Mn3ZnO4 (P-43m)

This crystal was modelled from CoO (F-43m) by replacing Co by Zn, then replacing 75% of the Zn by Mn in an ordered pattern.

We optimised the atoms and lattice with plane-wave r2SCAN in our DFT code, keeping the symmetry. We then ran PBEsol+SOC (VASP) on the result. For comparison we relaxed it with PBEsol (our DFT code).

Computing times, on virtual CPUs of a shared AMD EPYC server
Method | k-points | One run
r2SCAN (our DFT code) | 8×8×8 | 77 s on 1 CPU
r2SCAN (VASP) | 8×8×8 | not given
PBEsol (our DFT code) | 8×8×8 | 45 s on 1 CPU
PBEsol+SOC (VASP) | 8×8×8 | not given
r2SCAN+rVV10 (our DFT code) | 8×8×8 | 44 s on 1 CPU
HISS (our DFT code) | 8×8×8 | 46 s on 12 CPUs
HSE06 (our DFT code) | 8×8×8 | 55 s on 12 CPUs
PBEsol+DMFT (w2dynamics) | 14×14×14 | not given
One run is the wall time to compute the 8-atom cell from scratch, at fixed geometry with those k-points, plus any analysis of its bands, orbitals and charges, which differs between methods. DMFT's k-points and times are for primitive cells, which can have fewer atoms, and one run covers its bands and all the iterations of its loop.

r2SCAN often misses the gap of magnetic compounds like this one. The formation energy's elemental references include antiferromagnetic fcc Mn. Bulk Mn3ZnO4 was computed with parallel spins. At its relaxed geometry under PBEsol, the lower of two antiparallel starts ends about 300 meV per magnetic atom lower, so the moment, gap and stability given are not the ground state's.

data_Mn3ZnO4
_symmetry_space_group_name_H-M 'P-43m'
_symmetry_Int_Tables_number 215
_cell_length_a 4.705
_cell_length_b 4.705
_cell_length_c 4.705
_cell_angle_alpha 90
_cell_angle_beta 90
_cell_angle_gamma 90
loop_
_atom_site_label
_atom_site_fract_x
_atom_site_fract_y
_atom_site_fract_z
O1 0.2562 0.2562 0.2562
Mn1 0 0 0.5
Zn1 0.5 0.5 0.5

Property | r2SCAN | PBEsol | PBEsol+SOC
Formation energy (eV/atom) | −1.756 | −1.214 | n/a
Spin moment per atom (μB) | 1.87 | 1.87 | 1.87
Volume per atom (Å³) | 13.02 | 12.78 | n/a
Bulk modulus (GPa) | n/a | 133 | n/a

It has no band gap in r2SCAN, and the states at the Fermi level are mainly Mn d and O p. Dynamical mean-field theory (PBEsol+DMFT in w2dynamics; U = 6.8 eV and J = 0.76 eV on Mn d; a static U of 8 eV on O p) describes the paramagnet at 600 K. Such results depend on U and J, and a gap is typically 0.6 eV off. The paramagnet is an insulator, whose gap is set by a wide band with few states. It has a gap of about 2.1 eV and unscreened d moments of up to 4.8 μB.

At 0 K, r2SCAN finds no imaginary vibration at the zone centre. Its r2SCAN energy of mixing from ZnO and MnO in the F-43m structure is −9 meV/atom.